Relaxed structures: Hf2Ta3

Films of Hf2Ta3 with (100) faces were cut to different thicknesses. Each has the bulk's composition, and bare surfaces. Indices refer to the conventional cell of the ordered crystal (C2/m). On the cubic axes of the simpler crystal in which Hf and Ta aren't told apart, (100) is of the type {211}. The in-plane lattice was held at the bulk's, and all atoms relaxed.

The (100) surface of Hf2Ta3 (C2/m), 6.9 Å film, relaxed in LDA (GPAW):
5
Lattice="4.6232 0 0 0 2.9011 0 0 0 18.4207" pbc="T T F"
Hf 0 0.255 6.655
Ta 2.312 1.516 7.91
Ta 0 2.401 9.21
Ta 2.312 0.385 10.511
Hf 0 1.645 11.766

The (100) surface of Hf2Ta3 (C2/m), 13.8 Å film, relaxed in LDA (GPAW):
10
Lattice="4.6232 0 0 0 2.9011 0 0 0 25.3171" pbc="T T F"
Hf 0 0.221 6.645
Ta 2.312 1.478 7.916
Ta 0 2.345 9.211
Ta 2.312 0.361 10.489
Hf 0 1.502 11.896
Hf 2.312 2.799 13.421
Ta 0 1.039 14.828
Ta 2.312 1.957 16.106
Ta 0 2.823 17.401
Hf 2.312 1.179 18.672

The (100) surface of Hf2Ta3 (C2/m), 20.7 Å film, relaxed in LDA (GPAW):
15
Lattice="4.6232 0 0 0 2.9011 0 0 0 32.2136" pbc="T T F"
Hf 0 0.205 6.646
Ta 2.312 1.462 7.922
Ta 0 2.334 9.213
Ta 2.312 0.356 10.487
Hf 0 1.478 11.895
Hf 2.312 2.781 13.409
Ta 0 1.021 14.827
Ta 2.312 1.901 16.107
Ta 0 2.78 17.386
Hf 2.312 1.021 18.804
Hf 0 2.324 20.318
Ta 2.312 0.544 21.727
Ta 0 1.467 23
Ta 2.312 2.339 24.292
Hf 0 0.695 25.567
